Ga3BN2As2 (Pm)

The starting structure is that of GaN (P6_3mc), with 1/4 of the Ga replaced by B and 1/2 of the N replaced by As in one ordered arrangement.

We optimised the atoms and lattice with plane-wave PBEsol in our DFT code, keeping the symmetry.

Computing times, on virtual CPUs of a shared Intel Xeon server
Method | k-points | One run
PBEsol (our DFT code) | 8×13×5 | 2.2 min on 4 CPUs
r2SCAN (our DFT code) | 8×13×5 | 4.9 min on 2 CPUs
TM (VASP) | 8×13×5 | not given
HISS (our DFT code) | 4×8×3 | 4.4 min on 6 CPUs
HSE06 (VASP) | 4×8×3 | not given
One run is the wall time to compute the 8-atom cell from scratch, at fixed geometry with those k-points, plus any analysis of its bands, orbitals and charges, which differs between methods.

A machine-learned potential finds that this structure, once disturbed, distorts and gains at least 7 meV per atom.

data_Ga3BN2As2
_symmetry_space_group_name_H-M 'Pm'
_symmetry_Int_Tables_number 6
_cell_length_a 5.04
_cell_length_b 2.77
_cell_length_c 7.867
_cell_angle_alpha 90
_cell_angle_beta 92.57
_cell_angle_gamma 90
loop_
_atom_site_label
_atom_site_fract_x
_atom_site_fract_y
_atom_site_fract_z
B1 0.969 0 0.7145
N1 0.0893 0.5 0.7819
N2 0.6683 0 0.6855
Ga1 0.4817 0.5 0.7932
Ga2 0.0588 0.5 0.0603
Ga3 0.5824 0 0.4302
As1 0.5663 0.5 0.1056
As2 0.0843 0 0.4287

B has 1 As at 2.35 and 3 N at 1.52 to 1.59 Å.

Property | PBEsol
Formation energy (eV/atom) | −0.171
Volume per atom (Å³) | 13.72

It has no band gap in PBEsol. The machine-learned potential PET-OMAD-S has no result, as it relaxes the parent to another structure.